Relaxed structures: YbBi2O4I

In YbBi2O4I, every Bi atom was replaced by Sb or La. Each began in the structure of YbBi2O4I, and the atoms and the lattice relaxed within its symmetry.

YbBi2O4I (P4/mmm), relaxed in optPBE-vdW (VASP):
{"group": "P4/mmm", "cell": {"a": 3.95, "c": 9.89}, "sites": [["Bi", "2h", 0.5, 0.5, 0.2444], ["I", "1b", 0, 0, 0.5], ["O", "4i", 0, 0.5, 0.1414], ["Yb", "1a", 0, 0, 0]]}

YbSb2O4I (P4/mmm), relaxed in PBEsol (VASP):
{"group": "P4/mmm", "cell": {"a": 3.743, "c": 9.188}, "sites": [["I", "1b", 0, 0, 0.5], ["O", "4i", 0, 0.5, 0.155], ["Sb", "2h", 0.5, 0.5, 0.2556], ["Yb", "1a", 0, 0, 0]]}

YbSb2O4I (P4/mmm), relaxed in optPBE-vdW (VASP):
{"group": "P4/mmm", "cell": {"a": 3.813, "c": 9.71}, "sites": [["I", "1b", 0, 0, 0.5], ["O", "4i", 0, 0.5, 0.1496], ["Sb", "2h", 0.5, 0.5, 0.2451], ["Yb", "1a", 0, 0, 0]]}

YbLa2O4I (P4/mmm), unstable to distortion according to a learned potential, relaxed in PBEsol (VASP):
{"group": "P4/mmm", "cell": {"a": 4.058, "c": 9.301}, "sites": [["I", "1b", 0, 0, 0.5], ["La", "2h", 0.5, 0.5, 0.247], ["O", "4i", 0, 0.5, 0.1409], ["Yb", "1a", 0, 0, 0]]}

YbLa2O4I (P4/mmm), unstable to distortion according to a learned potential, relaxed in optPBE-vdW (VASP):
{"group": "P4/mmm", "cell": {"a": 4.138, "c": 9.524}, "sites": [["I", "1b", 0, 0, 0.5], ["La", "2h", 0.5, 0.5, 0.2452], ["O", "4i", 0, 0.5, 0.1421], ["Yb", "1a", 0, 0, 0]]}
